Ca5Ag (P4/mmm)

The starting structure is a calculated one from the Alexandria database (agm005546494).

Our DFT code relaxed the cell in r2SCAN, with our DFT code's soft PAW datasets, plane waves to 500 eV, Gaussian smearing of 0.1 eV. That geometry also served for the hybrid HSE06 (our DFT code) and the hybrid HISS+SOC (our DFT code). A copy was also relaxed with PBEsol (our DFT code).

Computing times, on virtual CPUs of a shared AMD EPYC server
Method | k-points | One run
r2SCAN (our DFT code) | 10×10×3 | 60 s on 1 CPU
r2SCAN (VASP) | 10×10×3 | not given
PBEsol (our DFT code) | 10×10×3 | 26 s on 1 CPU
r2SCAN+SOC (our DFT code) | 10×10×3 | 67 s on 2 CPUs
HSE06 (our DFT code) | 10×10×3 | 48 s on 8 CPUs
HISS+SOC (our DFT code) | 10×10×3 | 4.6 min on 16 CPUs
One run is the wall time to compute the 6-atom cell from scratch, at fixed geometry with those k-points, plus any analysis of its bands, orbitals and charges, which differs between methods.

HSE06 tends to make a metal's bands too wide and its moments too large, so a GGA is often nearer to measurement. HISS+SOC tends to make a metal's bands too wide and its moments too large, so a GGA is often nearer to measurement. HISS is a doubly range-separated hybrid on PBE, with exact exchange only at middle range. The density of states is a broadened average over interpolated bands, and can be 20% or more from the value at the Fermi level itself.

Property | Method and value
Formation energy (eV/atom) | r2SCAN gives −0.091, PBEsol gives −0.096
Volume per atom (Å³) | r2SCAN gives 36.74, PBEsol gives 34.74
Bulk modulus (GPa) | PBEsol gives 22
Density of states at E_F (states/eV per atom) | r2SCAN gives 1.03, HSE06 gives 0.86, PBEsol gives 1.05, HISS+SOC gives 0.82
Shear modulus (GPa) | PBEsol gives 11
Debye temperature from elasticity (K) | PBEsol gives 211
Highest phonon at Γ (cm⁻¹) | PBEsol gives 175

It has no band gap in r2SCAN. It has none in HSE06 or HISS+SOC either.

At 0 K, PBEsol finds no imaginary vibration at the zone centre.

The crystal is tetragonal (P4/mmm). Its primitive cell in JSON:
{"lattice_angstrom": [[3.8132, 0.0, 0.0], [0.0, 3.8132, 0.0], [0.0, 0.0, 15.1587]], "species": ["Ca", "Ca", "Ca", "Ca", "Ca", "Ag"], "fractional": [[0.0, 0.0, 0.0], [0.0, 0.0, 0.3839], [0.0, 0.0, 0.6161], [0.5, 0.5, 0.1905], [0.5, 0.5, 0.8095], [0.5, 0.5, 0.5]]}